Crystal record: Na2Nb2Se3Te (P3m1)

Na2Nb2Se3Te was modelled from Na2Nb2Se3S (P3m1) by replacing S by Te.

The geometry is from PBEsol (VASP, 520 eV cutoff) under symmetry constraints. Values from the hybrid HSE06 (VASP), the machine-learned potential MACE-MPA-0 and r2SCAN (GPAW) follow a separate relaxation.

Computing times, on virtual CPUs of a shared Intel Xeon server
Method | k-points | One run
PBEsol (VASP) | 8×8×2 | not given
r2SCAN (GPAW) | 8×8×2 | 2.9 min on 2 CPUs
mBEEF (VASP) | 8×8×2 | not given
DD-r2SCANH (VASP) | 4×4×1 | not given
HSE06 (VASP) | 5×5×1 | not given
MACE-MPA-0 | n/a | under 1 s on 1 CPU
PBEsol+DMFT (w2dynamics) | 10×10×2 | not given
One run is the wall time to compute the 8-atom cell from scratch, at fixed geometry with those k-points, plus any analysis of its bands, orbitals and charges, which differs between methods. One run of DD-r2SCANH (VASP) leaves out the run for its permittivity. Semilocal runs correct the energies, forces and stresses of HSE06 (VASP) for a coarse k-mesh, and a single run's time leaves them out. DMFT's k-points and times are for primitive cells, which can have fewer atoms, and one run covers its bands and all the iterations of its loop.

Spin-orbit coupling is left out of the properties listed below, though the crystal holds Te. The HSE06 k-mesh is coarse, which can put its gap about 0.05 eV off.

Property | PBEsol | HSE06 | MACE-MPA-0 | r2SCAN
Band gap (eV) | 0.46 | 0.93 | n/a | 0.67
Formation energy (eV/atom) | −0.941 | −1.060 | −0.902 | −1.077
Volume per atom (Å³) | 21.09 | 21.28 | 21.80 | 21.57
Bulk modulus (GPa) | 63 | n/a | 66 | 63
Harmonic-mean electron mass (m_e) | 0.515 | 0.506 | n/a | 0.581
Harmonic-mean hole mass (m_e) | 0.77 | n/a | n/a | 0.74

In PBEsol the gap is indirect; the valence edge is mainly Nb d; the conduction edge is mainly Nb d. Dynamical mean-field theory (PBEsol+DMFT in w2dynamics; U = 3.1 eV and J = 0.48 eV on Nb d; a static U of 3 eV on Se p and 2 eV on Te p) describes the paramagnet at 600 K. Such results depend on U and J, and a gap is typically 0.6 eV off. The paramagnet is an insulator, whose states are 81% Nb d just below the gap and 64% just above. It has a gap of about 0.7 eV and no large unscreened d moment.

At 0 K, PBEsol finds no imaginary vibration at the zone centre.

{"space_group": "P3m1 (No. 156)", "abc_angstrom": [3.571, 3.571, 15.279], "angles": [90, 90, 120], "sites": [["Na", "1a", 0, 0, 0.978], ["Na", "1a", 0, 0, 0.4946], ["Te", "1c", 0.6667, 0.3333, 0.1347], ["Se", "1b", 0.3333, 0.6667, 0.6319], ["Se", "1b", 0.3333, 0.6667, 0.8436], ["Se", "1c", 0.6667, 0.3333, 0.3598], ["Nb", "1a", 0, 0, 0.2547], ["Nb", "1a", 0, 0, 0.7377]]}